Relaxed structures: CsRbAuP

In CsRbAuP, one P atom in 8 was replaced by S or Se. All runs used one cell of 32 atoms, in which the atoms and the lattice relaxed.

S substituting for P in CsRbAuP (P21/m), 1 in 8, relaxed in r2SCAN:
32
Lattice="-4.6431 6.4467 -6.122 4.6431 6.4467 6.122 8.8591 0 -5.9221" pbc="T T T"
Cs 4.194 4.835 -8.779
S 7.498 4.835 -7.443
P 0.871 4.835 -7.298
P 7.615 11.282 -7.156
Rb 5.856 8.093 -7.149
Au 2.124 3.235 -6.009
Au 2.124 6.435 -6.009
Au 2.115 9.66 -6.006
Au 8.878 3.379 -5.875
Au 8.878 6.292 -5.875
Rb -1.671 4.835 -4.952
Rb 5.18 4.835 -4.861
Rb 5.081 11.282 -4.763
P 3.357 8.046 -4.721
Cs -0.034 8.029 -3.303
Cs 6.713 1.624 -3.186
Cs 6.713 8.046 -3.186
Cs 2.151 4.835 -2.693
Cs 2.127 11.282 -2.703
Cs 8.935 4.835 -2.521
P 5.526 4.835 -1.17
Rb 3.785 1.619 -1.118
Rb 3.785 8.051 -1.118
Rb 10.499 8.024 -1.027
Au 0.001 0.036 -0.002
Au 0.001 9.634 -0.002
Au 6.758 6.457 0.116
P 1.192 1.717 1.216
P 1.192 7.953 1.216
Rb 3.05 4.835 1.281
P 8 8.071 1.401
Cs 4.61 8.088 2.819

S substituting for P in CsRbAuP (P21/m), 1 in 8, relaxed in PBEsol:
32
Lattice="-4.5175 6.2686 -6.1711 4.5175 6.2686 6.1711 8.5985 0 -5.9538" pbc="T T T"
Cs 4.119 4.701 -8.861
S 7.358 4.701 -7.484
P 0.864 4.701 -7.433
P 7.419 10.97 -7.307
Rb 5.613 7.878 -7.139
Au 2.056 3.146 -6.054
Au 2.056 6.257 -6.054
Au 2.047 9.392 -6.045
Au 8.603 3.241 -5.919
Au 8.603 6.161 -5.919
Rb -1.552 4.701 -5.032
Rb 5.083 4.701 -4.905
Rb 5.018 10.97 -4.842
P 3.235 7.82 -4.679
Cs -0.077 7.831 -3.299
Cs 6.468 1.583 -3.142
Cs 6.468 7.82 -3.142
Cs 2.117 4.701 -2.763
Cs 2.122 10.97 -2.78
Cs 8.694 4.701 -2.594
P 5.38 4.701 -1.233
Rb 3.599 1.573 -1.087
Rb 3.599 7.83 -1.087
Rb 10.13 7.793 -0.968
Au 0.001 0.021 -0.01
Au 0.001 9.382 -0.01
Au 6.564 6.279 0.127
Rb 3.008 4.701 1.236
P 1.133 1.646 1.315
P 1.133 7.756 1.315
P 7.752 7.851 1.492
Cs 4.441 7.84 2.872

Se substituting for P in CsRbAuP (P21/m), 1 in 8, relaxed in r2SCAN:
32
Lattice="-4.6877 6.4407 -6.1524 4.6877 6.4407 6.1524 8.9012 0 -5.9185" pbc="T T T"
Cs 4.148 4.831 -8.835
Se 7.483 4.831 -7.49
P 0.85 4.831 -7.326
Rb 5.878 8.092 -7.156
P 7.635 11.271 -7.154
Au 2.107 3.235 -6.031
Au 2.107 6.426 -6.031
Au 2.113 9.646 -6.02
Rb -1.728 4.831 -5.032
Rb 5.135 4.831 -4.851
Rb 5.081 11.271 -4.762
P 3.354 8.027 -4.738
Cs -0.04 8.008 -3.307
Cs 6.753 1.641 -3.192
Cs 6.753 8.02 -3.192
Cs 2.164 4.831 -2.69
Cs 2.118 11.271 -2.713
Cs 8.992 4.831 -2.487
P 5.573 4.831 -1.155
Rb 3.819 1.622 -1.112
Rb 3.819 8.039 -1.112
Rb 10.566 8.009 -1.004
Au -0.008 0.034 -0.01
Au -0.008 9.627 -0.01
Au 0.107 3.386 0.112
Au 0.107 6.275 0.112
Au 6.801 6.456 0.132
P 1.229 1.66 1.237
P 1.229 8.001 1.237
Rb 3.104 4.831 1.312
P 8.042 8.075 1.415
Cs 4.648 8.094 2.845

Se substituting for P in CsRbAuP (P21/m), 1 in 8, relaxed in PBEsol:
32
Lattice="-4.5561 6.2719 -6.1881 4.5561 6.2719 6.1881 8.6477 0 -5.9503" pbc="T T T"
Cs 4.072 4.704 -8.905
Se 7.347 4.704 -7.548
P 0.847 4.704 -7.44
P 7.46 10.976 -7.288
Rb 5.653 7.886 -7.145
Au 2.051 3.148 -6.068
Au 2.051 6.26 -6.068
Au 2.053 9.395 -6.051
Au 8.705 3.253 -5.859
Au 8.705 6.155 -5.859
Rb -1.607 4.704 -5.088
Rb 5.061 4.704 -4.897
Rb 5.023 10.976 -4.837
P 3.247 7.818 -4.697
Cs -0.071 7.832 -3.31
Cs 6.512 1.599 -3.146
Cs 6.512 7.808 -3.146
Cs 2.139 4.704 -2.765
Cs 2.123 10.976 -2.78
Cs 8.756 4.704 -2.558
P 5.42 4.704 -1.216
Rb 3.633 1.578 -1.084
Rb 3.633 7.83 -1.084
Rb 10.209 7.793 -0.956
Au 0 0.031 -0.014
Au 0 9.377 -0.014
Au 6.609 6.285 0.137
P 1.166 1.617 1.332
Rb 3.043 4.704 1.261
P 1.166 7.791 1.332
P 7.803 7.862 1.491
Cs 4.485 7.848 2.878
